Relaxed structures: MgZnO2

In MgZnO2, one Zn atom in 8 was replaced by Fe or Cu. All runs used one cell of 32 atoms, in which the atoms and the lattice relaxed.

Fe substituting for Zn in MgZnO2 (Pmn21), 1 in 8, spin-polarized, relaxed in PBE (VASP):
32
Lattice="0 5.6536 5.2241 0 -5.6801 5.2529 6.6294 -0.0132 5.2385" pbc="T T T"
Mg 1.652 -0.477 2.615
Fe 0 2.368 2.676
O 3.313 0.417 3.239
O 0 0.427 3.26
Mg 3.314 0.455 5.233
Zn 1.658 3.312 5.248
Mg 0 -5.189 5.262
Zn 1.659 -2.351 5.259
Mg 0 0.448 5.251
O 0 2.347 5.839
O 3.313 2.347 5.836
O 0 -3.296 5.883
O 3.317 -3.32 5.85
O 1.662 -0.443 5.87
O 4.976 -0.443 5.856
Zn 3.339 -3.359 7.871
Mg 1.661 -0.495 7.861
Mg 4.978 -0.491 7.854
Zn 0 2.317 7.868
Zn 3.291 2.308 7.857
O 4.955 3.266 8.447
O 1.674 -2.401 8.461
O 4.978 -2.38 8.475
O 0 0.406 8.485
O 3.317 0.404 8.477
O 1.652 3.287 8.46
Zn 4.971 -2.364 10.497
Mg 3.315 0.442 10.472
Zn 4.971 3.299 10.487
O 1.654 -0.456 11.094
O 4.967 -0.457 11.108
Mg 4.969 -0.508 13.099

Cu substituting for Zn in MgZnO2 (Pmn21), 1 in 8, spin-polarized, relaxed in PBE (VASP):
32
Lattice="0 5.6841 5.219 0 -5.6879 5.2231 6.6075 -0.0019 5.221" pbc="T T T"
Mg 1.658 -0.484 2.609
Cu 0 2.336 2.615
O 0 0.401 3.212
O 3.304 0.438 3.226
Mg 0 -5.22 5.246
Mg 0 0.473 5.2
Mg 3.303 0.471 5.218
Zn 1.648 3.332 5.221
Zn 1.661 -2.344 5.255
O 3.308 -3.324 5.832
O 1.648 -0.433 5.838
O 4.951 -0.447 5.836
O 0 2.36 5.828
O 3.299 2.362 5.83
O 0 -3.316 5.876
Mg 1.644 -0.465 7.832
Mg 4.949 -0.486 7.83
Zn 0 2.35 7.849
Zn 3.299 -3.341 7.854
Zn 3.309 2.345 7.852
O 1.668 -2.351 8.431
O 3.303 0.436 8.447
O 4.94 3.335 8.429
O 4.956 -2.375 8.46
O 0 0.448 8.47
O 1.652 3.311 8.458
Mg 3.304 0.469 10.439
Zn 4.959 3.33 10.442
Zn 4.947 -2.346 10.476
O 1.657 -0.449 11.057
O 4.96 -0.435 11.059
Mg 4.964 -0.467 13.053
